Relaxed structures: UIr2

In UIr2, every Ir atom was replaced by Al, Cr or Re. Each began in the structure of UIr2, and the atoms and the lattice relaxed within its symmetry.

UIr2 (Fd-3m), spin-polarized, relaxed in optPBE-vdW (VASP) (doubtful):
{"group": "Fd-3m", "origin": 2, "cell": {"a": 7.564}, "sites": [["Ir", "16d", 0, 0, 0.5], ["U", "8a", 0.125, 0.125, 0.125]]}

UAl2 (Fd-3m), spin-polarized, unstable to distortion according to a learned potential, relaxed in HSE06 (our DFT code) (doubtful):
{"group": "Fd-3m", "origin": 2, "cell": {"a": 7.751}, "sites": [["Al", "16d", 0, 0, 0.5], ["U", "8a", 0.125, 0.125, 0.125]]}

UCr2 (Fd-3m), unstable to distortion according to a learned potential, relaxed in LDA (our DFT code):
{"group": "Fd-3m", "origin": 2, "cell": {"a": 6.94}, "sites": [["Cr", "16d", 0, 0, 0.5], ["U", "8a", 0.125, 0.125, 0.125]]}

UCr2 (Fd-3m), unstable to distortion according to a learned potential, relaxed in optPBE-vdW (VASP):
{"group": "Fd-3m", "origin": 2, "cell": {"a": 7.124}, "sites": [["Cr", "16d", 0, 0, 0.5], ["U", "8a", 0.125, 0.125, 0.125]]}

UCr2 (Fd-3m), unstable to distortion according to a learned potential, relaxed in r2SCAN (our DFT code):
{"group": "Fd-3m", "origin": 2, "cell": {"a": 7.053}, "sites": [["Cr", "16d", 0, 0, 0.5], ["U", "8a", 0.125, 0.125, 0.125]]}

UCr2 (Fd-3m), unstable to distortion according to a learned potential, relaxed in HSE06 (our DFT code):
{"group": "Fd-3m", "origin": 2, "cell": {"a": 7.001}, "sites": [["Cr", "16d", 0, 0, 0.5], ["U", "8a", 0.125, 0.125, 0.125]]}

URe2 (Fd-3m), spin-polarized, unstable to distortion according to a learned potential, relaxed in PBEsol (our DFT code):
{"group": "Fd-3m", "origin": 2, "cell": {"a": 7.512}, "sites": [["Re", "16d", 0, 0, 0.5], ["U", "8a", 0.125, 0.125, 0.125]]}

URe2 (Fd-3m), spin-polarized, unstable to distortion according to a learned potential, relaxed in r2SCAN (our DFT code) (doubtful):
{"group": "Fd-3m", "origin": 2, "cell": {"a": 7.589}, "sites": [["Re", "16d", 0, 0, 0.5], ["U", "8a", 0.125, 0.125, 0.125]]}

URe2 (Fd-3m), spin-polarized, unstable to distortion according to a learned potential, relaxed in HSE06 (our DFT code) (doubtful):
{"group": "Fd-3m", "origin": 2, "cell": {"a": 7.583}, "sites": [["Re", "16d", 0, 0, 0.5], ["U", "8a", 0.125, 0.125, 0.125]]}
